Relaxed structures: Cu2Al2S3Te

Biaxial strain was applied to Cu2Al2S3Te in the (100) plane. Positive strain is tensile. Indices refer to the conventional cell of the ordered crystal (C2). On the tetragonal axes of the simpler crystal in which Al and Cu aren't told apart, (100) is of the type {001}. The atoms and the rest of the lattice relaxed, so that the only stress is the imposed one.

Cu2Al2S3Te (C2), relaxed in LDA (SIESTA):
{"group": "C2", "cell": {"a": 11.996, "b": 5.404, "c": 5.385, "beta": 116.0}, "sites": [["Al", "4c", 0.1319, 0.5461, 0.4006], ["Cu", "4c", 0.1389, 0.9983, 0.8598], ["S", "2b", 0, 0.7799, 0.5], ["S", "4c", 0.25, 0.2788, 0.7473], ["Te", "2a", 0, 0.2615, 0]]}

Cu2Al2S3Te (C2), +0.75% biaxial strain in the (100) plane, relaxed in r2SCAN (our DFT code):
{"group": "C2", "cell": {"a": 12.004, "b": 5.518, "c": 5.528, "beta": 116.46}, "sites": [["Al", "4c", 0.1323, 0.5443, 0.4004], ["Cu", "4c", 0.1371, 0.0009, 0.8611], ["S", "2b", 0, 0.7724, 0.5], ["S", "4c", 0.2499, 0.7791, 0.2604], ["Te", "2a", 0, 0.2669, 0]]}

Cu2Al2S3Te (C2), +0.75% biaxial strain in the (100) plane, relaxed in PBEsol (our DFT code):
{"group": "C2", "cell": {"a": 11.964, "b": 5.481, "c": 5.466, "beta": 116.39}, "sites": [["Al", "4c", 0.1324, 0.5451, 0.401], ["Cu", "4c", 0.1378, 0, 0.8604], ["S", "2b", 0, 0.7778, 0.5], ["S", "4c", 0.2499, 0.7787, 0.2539], ["Te", "2a", 0, 0.2625, 0]]}

Cu2Al2S3Te (C2), +0.75% biaxial strain in the (100) plane, relaxed in LDA (SIESTA):
{"group": "C2", "cell": {"a": 11.921, "b": 5.444, "c": 5.426, "beta": 116.39}, "sites": [["Al", "4c", 0.1321, 0.5458, 0.4004], ["Cu", "4c", 0.1389, 0.9985, 0.8602], ["S", "2b", 0, 0.7796, 0.5], ["S", "4c", 0.25, 0.2788, 0.7469], ["Te", "2a", 0, 0.262, 0]]}

Cu2Al2S3Te (C2), +1.5% biaxial strain in the (100) plane, relaxed in r2SCAN (our DFT code):
{"group": "C2", "cell": {"a": 11.935, "b": 5.559, "c": 5.569, "beta": 116.83}, "sites": [["Al", "4c", 0.1325, 0.544, 0.4004], ["Cu", "4c", 0.1369, 0.0011, 0.8609], ["S", "2b", 0, 0.7717, 0.5], ["S", "4c", 0.2499, 0.7791, 0.2611], ["Te", "2a", 0, 0.2675, 0]]}

Cu2Al2S3Te (C2), +1.5% biaxial strain in the (100) plane, relaxed in PBEsol (our DFT code):
{"group": "C2", "cell": {"a": 11.891, "b": 5.522, "c": 5.507, "beta": 116.78}, "sites": [["Al", "4c", 0.1326, 0.5448, 0.4008], ["Cu", "4c", 0.1377, 0.0003, 0.8604], ["S", "2b", 0, 0.7773, 0.5], ["S", "4c", 0.2499, 0.7787, 0.2543], ["Te", "2a", 0, 0.2629, 0]]}

Cu2Al2S3Te (C2), +1.5% biaxial strain in the (100) plane, relaxed in LDA (SIESTA):
{"group": "C2", "cell": {"a": 11.844, "b": 5.485, "c": 5.466, "beta": 116.78}, "sites": [["Al", "4c", 0.1322, 0.5455, 0.4002], ["Cu", "4c", 0.139, 0.9988, 0.8605], ["S", "2b", 0, 0.7792, 0.5], ["S", "4c", 0.25, 0.2789, 0.7465], ["Te", "2a", 0, 0.2624, 0]]}

Cu2Al2S3Te (C2), +2.25% biaxial strain in the (100) plane, relaxed in r2SCAN (our DFT code):
{"group": "C2", "cell": {"a": 11.866, "b": 5.6, "c": 5.61, "beta": 117.21}, "sites": [["Al", "4c", 0.1326, 0.5438, 0.4003], ["Cu", "4c", 0.1366, 0.0014, 0.8606], ["S", "2b", 0, 0.771, 0.5], ["S", "4c", 0.2499, 0.7792, 0.2617], ["Te", "2a", 0, 0.2681, 0]]}

Cu2Al2S3Te (C2), +2.25% biaxial strain in the (100) plane, relaxed in PBEsol (our DFT code):
{"group": "C2", "cell": {"a": 11.817, "b": 5.563, "c": 5.548, "beta": 117.17}, "sites": [["Al", "4c", 0.1328, 0.5445, 0.4007], ["Cu", "4c", 0.1375, 0.0006, 0.8602], ["S", "2b", 0, 0.7767, 0.5], ["S", "4c", 0.2498, 0.7788, 0.2548], ["Te", "2a", 0, 0.2634, 0]]}

Cu2Al2S3Te (C2), +2.25% biaxial strain in the (100) plane, relaxed in LDA (SIESTA):
{"group": "C2", "cell": {"a": 11.768, "b": 5.525, "c": 5.507, "beta": 117.17}, "sites": [["Al", "4c", 0.1323, 0.5453, 0.4], ["Cu", "4c", 0.139, 0.9989, 0.8609], ["S", "2b", 0, 0.7787, 0.5], ["S", "4c", 0.25, 0.2789, 0.746], ["Te", "2a", 0, 0.2628, 0]]}

Cu2Al2S3Te (C2), +2.25% biaxial strain in the (100) plane, other dimensions held, relaxed in r2SCAN (our DFT code):
{"group": "C2", "cell": {"a": 12.127, "b": 5.6, "c": 5.61, "beta": 116.6}, "sites": [["Al", "4c", 0.1324, 0.5436, 0.4003], ["Cu", "4c", 0.1358, 0.0023, 0.8602], ["S", "2b", 0, 0.7696, 0.5], ["S", "4c", 0.2498, 0.7789, 0.2628], ["Te", "2a", 0, 0.2686, 0]]}

Cu2Al2S3Te (C2), +2.25% biaxial strain in the (100) plane, other dimensions held, relaxed in PBEsol (our DFT code):
{"group": "C2", "cell": {"a": 12.09, "b": 5.563, "c": 5.548, "beta": 116.52}, "sites": [["Al", "4c", 0.1325, 0.5446, 0.4008], ["Cu", "4c", 0.1369, 0.001, 0.8604], ["S", "2b", 0, 0.7761, 0.5], ["S", "4c", 0.2499, 0.7783, 0.2555], ["Te", "2a", 0, 0.264, 0]]}

Cu2Al2S3Te (C2), +2.25% biaxial strain in the (100) plane, other dimensions held, relaxed in LDA (SIESTA):
{"group": "C2", "cell": {"a": 12.049, "b": 5.525, "c": 5.507, "beta": 116.5}, "sites": [["Al", "4c", 0.132, 0.5453, 0.4002], ["Cu", "4c", 0.1382, 0.9993, 0.8606], ["S", "2b", 0, 0.7785, 0.5], ["S", "4c", 0.25, 0.2784, 0.7458], ["Te", "2a", 0, 0.2633, 0]]}
